Computed properties of HfTa4CN4 (R3m)

HfTa4CN4 was modelled from HfNb4CN4 (R3m; itself made from NbN by substitution) by replacing Nb by Ta.

Method
The geometry is from PBEsol (VASP, 520 eV cutoff) under symmetry constraints. Values from the machine-learned potential MACE-MPA-0 follow a separate relaxation.

Computing times, on virtual CPUs of a shared Intel Xeon server
Method | k-points | One run
PBEsol (VASP) | 12×12×12 | 3.5 min on 6 CPUs
SCAN+rVV10 (VASP) | 12×12×12 | 6.5 min on 4 CPUs
r2SCAN (VASP) | 12×12×12 | 2.2 min on 16 CPUs
MACE-MPA-0 | n/a | under 1 s on 1 CPU
One run is the wall time to compute the 10-atom cell from scratch, at fixed geometry with those k-points, plus any analysis of its bands, orbitals and charges, which differs between methods.

A machine-learned potential finds that this structure, once disturbed, distorts and gains at least 28 meV per atom. The formation energy's elemental references include diamond-cubic C. The density of states is a broadened average over interpolated bands, and can be 20% or more from the value at the Fermi level itself.

Properties
Formation energy (eV/atom): PBEsol gives −1.190, MACE-MPA-0 gives −1.094
Volume per atom (Å³): PBEsol gives 10.77, MACE-MPA-0 gives 11.15
Density of states at E_F (states/eV per atom): PBEsol gives 0.35

It has no band gap in PBEsol, and the states at the Fermi level are mainly Ta d.

Stability
At 0 K, MACE-MPA-0 finds a vibration that is very soft or unstable.

Structure
The crystal is trigonal (R3m). Its primitive cell in POSCAR format:
HfTa4CN4
1.0
-3.1299 0 0
1.5649 -2.7106 0
1.5649 0.9035 12.6894
C N Ta Hf
1 4 4 1
Direct
0.4016 0.2008 0.6024
0.9992 0.9996 0.9988
0.2024 0.6012 0.8036
0.6001 0.8 0.4001
0.7969 0.3985 0.1954
0.6019 0.301 0.9029
0.798 0.899 0.6969
0.004 0.502 0.506
0.398 0.699 0.0971
0.1979 0.099 0.2969